Relaxed structures: CdS

A uniaxial stress strained CdS along [110]. Positive strain is tensile. The atoms and the rest of the lattice relaxed, so that the only stress is the imposed one.

CdS (P42/mnm), relaxed in r2SCAN+D4:
{"group": "P4_2/mnm", "cell": {"a": 7.087, "c": 4.194}, "sites": [["Cd", "4f", 0.1782, 0.1782, 0], ["S", "4g", 0.185, 0.815, 0]]}

CdS (P42/mnm), -1.2% uniaxial strain along [110], relaxed in r2SCAN:
{"group": "Cmmm", "cell": {"a": 9.962, "b": 10.112, "c": 4.216}, "sites": [["Cd", "4g", 0.178, 0, 0], ["Cd", "4j", 0, 0.3214, 0.5], ["S", "4h", 0.1851, 0.5, 0.5], ["S", "4i", 0, 0.1855, 0]]}

CdS (P42/mnm), -1.2% uniaxial strain along [110], relaxed in PBEsol:
{"group": "Cmmm", "cell": {"a": 9.895, "b": 10.049, "c": 4.163}, "sites": [["Cd", "4g", 0.1786, 0, 0], ["Cd", "4j", 0, 0.3208, 0.5], ["S", "4h", 0.1834, 0.5, 0.5], ["S", "4i", 0, 0.1839, 0]]}

CdS (P42/mnm), -1.2% uniaxial strain along [110], relaxed in r2SCAN+D4:
{"group": "Cmmm", "cell": {"a": 9.903, "b": 10.052, "c": 4.214}, "sites": [["Cd", "4g", 0.1782, 0, 0], ["Cd", "4j", 0, 0.3212, 0.5], ["S", "4h", 0.1858, 0.5, 0.5], ["S", "4i", 0, 0.1862, 0]]}

CdS (P42/mnm), -2.4% uniaxial strain along [110], relaxed in r2SCAN:
{"group": "Cmmm", "cell": {"a": 9.841, "b": 10.141, "c": 4.236}, "sites": [["Cd", "4g", 0.178, 0, 0], ["Cd", "4j", 0, 0.3208, 0.5], ["S", "4h", 0.1859, 0.5, 0.5], ["S", "4i", 0, 0.1868, 0]]}

CdS (P42/mnm), -2.4% uniaxial strain along [110], relaxed in PBEsol:
{"group": "Cmmm", "cell": {"a": 9.775, "b": 10.082, "c": 4.182}, "sites": [["Cd", "4g", 0.1785, 0, 0], ["Cd", "4j", 0, 0.3202, 0.5], ["S", "4h", 0.1841, 0.5, 0.5], ["S", "4i", 0, 0.1852, 0]]}

CdS (P42/mnm), -2.4% uniaxial strain along [110], relaxed in r2SCAN+D4:
{"group": "Cmmm", "cell": {"a": 9.783, "b": 10.08, "c": 4.235}, "sites": [["Cd", "4g", 0.1782, 0, 0], ["Cd", "4j", 0, 0.3206, 0.5], ["S", "4h", 0.1867, 0.5, 0.5], ["S", "4i", 0, 0.1875, 0]]}

CdS (P42/mnm), -3.6% uniaxial strain along [110], relaxed in r2SCAN:
{"group": "Cmmm", "cell": {"a": 9.72, "b": 10.168, "c": 4.258}, "sites": [["Cd", "4g", 0.178, 0, 0], ["Cd", "4j", 0, 0.3202, 0.5], ["S", "4h", 0.1869, 0.5, 0.5], ["S", "4i", 0, 0.1881, 0]]}

CdS (P42/mnm), -3.6% uniaxial strain along [110], relaxed in PBEsol:
{"group": "Cmmm", "cell": {"a": 9.655, "b": 10.115, "c": 4.202}, "sites": [["Cd", "4g", 0.1783, 0, 0], ["Cd", "4j", 0, 0.3197, 0.5], ["S", "4h", 0.1851, 0.5, 0.5], ["S", "4i", 0, 0.1866, 0]]}

CdS (P42/mnm), -3.6% uniaxial strain along [110], relaxed in r2SCAN+D4:
{"group": "Cmmm", "cell": {"a": 9.663, "b": 10.106, "c": 4.257}, "sites": [["Cd", "4g", 0.1782, 0, 0], ["Cd", "4j", 0, 0.32, 0.5], ["S", "4h", 0.1877, 0.5, 0.5], ["S", "4i", 0, 0.1889, 0]]}

CdS (P42/mnm), -3.6% uniaxial strain along [110], other dimensions held, relaxed in r2SCAN:
{"group": "Cmmm", "cell": {"a": 9.72, "b": 10.083, "c": 4.197}, "sites": [["Cd", "4g", 0.1778, 0, 0], ["Cd", "4j", 0, 0.3206, 0.5], ["S", "4h", 0.1862, 0.5, 0.5], ["S", "4i", 0, 0.1873, 0]]}

CdS (P42/mnm), -3.6% uniaxial strain along [110], other dimensions held, relaxed in PBEsol:
{"group": "Cmmm", "cell": {"a": 9.655, "b": 10.015, "c": 4.145}, "sites": [["Cd", "4g", 0.1783, 0, 0], ["Cd", "4j", 0, 0.32, 0.5], ["S", "4h", 0.1845, 0.5, 0.5], ["S", "4i", 0, 0.1858, 0]]}

CdS (P42/mnm), -3.6% uniaxial strain along [110], other dimensions held, relaxed in r2SCAN+D4:
{"group": "Cmmm", "cell": {"a": 9.663, "b": 10.024, "c": 4.194}, "sites": [["Cd", "4g", 0.1779, 0, 0], ["Cd", "4j", 0, 0.3204, 0.5], ["S", "4h", 0.1869, 0.5, 0.5], ["S", "4i", 0, 0.1881, 0]]}
